Trigonal CdCuGeSiO6 from first principles

This crystal was derived from Zn2GeSiO6 (R3; itself made from ZnGeO3 by substitution) by replacing 50% of the Zn by Cd in an ordered pattern, then replacing Zn by Cu.

Method
The geometry is from r2SCAN (VASP, 520 eV cutoff) under symmetry constraints.

Computing times, on virtual CPUs of a shared Intel Xeon server
Method | k-points | One run
r2SCAN (VASP) | 8×8×8 | not given
r2SCAN (GPAW) | 8×8×8 | 8.6 min on 8 CPUs
r2SCAN+rVV10 (VASP) | 8×8×8 | not given
One run is the wall time to compute the 10-atom cell from scratch, at fixed geometry with those k-points, plus any analysis of its bands, orbitals and charges, which differs between methods.

A machine-learned potential finds that this structure, once disturbed, distorts and gains at least 9 meV per atom. r2SCAN often misses the gap of magnetic compounds like this one. The density of states is a broadened average over interpolated bands, and can be 20% or more from the value at the Fermi level itself. The spins were started parallel, and another order may lie lower.

Structure
data_CdCuGeSiO6
_symmetry_space_group_name_H-M 'R3'
_symmetry_Int_Tables_number 146
_cell_length_a 4.941
_cell_length_b 4.941
_cell_length_c 14.38
_cell_angle_alpha 90
_cell_angle_beta 90
_cell_angle_gamma 120
loop_
_atom_site_label
_atom_site_fract_x
_atom_site_fract_y
_atom_site_fract_z
O1 0.3576 0.0769 0.0953
O2 0.3402 0.3051 0.2373
Si1 0 0 0.8401
Cd1 0 0 0.3653
Cu1 0 0 0.6373
Ge1 0 0 0.1597

Properties
Method | Formation energy (eV/atom) | Spin moment per atom (μB) | Volume per atom (Å³) | Density of states at E_F (states/eV per atom)
r2SCAN | −1.765 | 0.10 | 10.13 | 0.31

It has no band gap in r2SCAN, and the states at the Fermi level are mainly Cu d and O p. The machine-learned potential MACE-MPA-0 has no result, as it relaxes the crystal to another structure.